Computed properties of ZnCdIn4S8 (F-43m)

ZnCdIn4S8 was modelled from ZnIn2S4 (Fd-3m) by replacing 50% of the Zn by Cd in an ordered pattern.

VASP relaxed the cell in r2SCAN, with PBE PAW potentials (S, Zn, Cd, In_d), a 450 eV cutoff, Gaussian smearing of 0.02 eV. That geometry also served for the hybrid HSE06@PBE (GPAW). A copy was also relaxed with PBEsol (Quantum ESPRESSO).

Computing times, on virtual CPUs of a shared Intel Xeon server
Method | k-points | One run
r2SCAN (VASP) | 5×5×5 | not given
r2SCAN (GPAW) | 5×5×5 | 37 min on 8 CPUs
PBEsol (Quantum ESPRESSO) | 5×5×5 | not given
revTPSS (VASP) | 5×5×5 | not given
HSE06@PBE (GPAW) | 3×3×3 | 5.7 min on 4 CPUs
One run is the wall time to compute the 14-atom cell from scratch, at fixed geometry with those k-points, plus any analysis of its bands, orbitals and charges, which differs between methods.

The formation energy's elemental references include the S8 molecule.

The crystal is cubic (F-43m). Its primitive cell in POSCAR format:
ZnCdIn4S8
1.0
0 5.3941 5.3941
5.3941 0 5.3941
5.3941 5.3941 0
S Cd Zn In
8 1 1 4
Direct
0.3706 0.3706 0.3706
0.347 0.8843 0.8843
0.8843 0.8843 0.347
0.8843 0.347 0.8843
0.3706 0.3706 0.8883
0.3706 0.8883 0.3706
0.8843 0.8843 0.8843
0.8883 0.3706 0.3706
0.75 0.75 0.75
0.5 0.5 0.5
0.6239 0.1254 0.1254
0.1254 0.1254 0.1254
0.1254 0.6239 0.1254
0.1254 0.1254 0.6239

Property | Method and value
Band gap (eV) | r2SCAN gives 1.74, HSE06@PBE gives 2.07, PBEsol gives 1.15
Formation energy (eV/atom) | r2SCAN gives −0.812, PBEsol gives −0.648
Volume per atom (Å³) | r2SCAN gives 22.42, PBEsol gives 21.97
Harmonic-mean electron mass (m_e) | r2SCAN gives 0.144, PBEsol gives 0.117

In r2SCAN the gap is indirect; the valence edge is mainly S p; the conduction edge is mainly In s, S s and Zn s.

At 0 K, the machine-learned potential MACE-MPA-0 finds no imaginary vibration at the zone centre. Its r2SCAN energy of mixing from ZnIn2S4 and CdIn2S4 in the Fd-3m structure is +7 meV/atom.